Relaxed structures: TeSe2

In TeSe2, a fraction x of the Te atoms was replaced by Cr. Every composition used one cell of 12 atoms with 4 of these sites, and the atoms and the lattice relaxed.

TeSe2 (P-3m1), relaxed in rev-vdW-DF2 (VASP):
{"group": "P-3m1", "cell": {"a": 3.979, "c": 5.906}, "sites": [["Se", "2d", "1/3", "2/3", 0.2864], ["Te", "1a", 0, 0, 0]]}

CrTeSe4 (P2/m), spin-polarized, relaxed in rev-vdW-DF2 (VASP):
{"group": "P2/m", "cell": {"a": 5.581, "b": 3.75, "c": 6.694, "beta": 92.1}, "sites": [["Cr", "1a", 0, 0, 0], ["Se", "2m", 0.2752, 0, 0.3038], ["Se", "2n", 0.2538, 0.5, 0.8656], ["Te", "1f", 0, 0.5, 0.5]]}

CrSe2 (P-3m1), spin-polarized, relaxed in rev-vdW-DF2 (VASP):
{"group": "P-3m1", "cell": {"a": 3.487, "c": 5.633}, "sites": [["Cr", "1a", 0, 0, 0], ["Se", "2d", "1/3", "2/3", 0.7433]]}
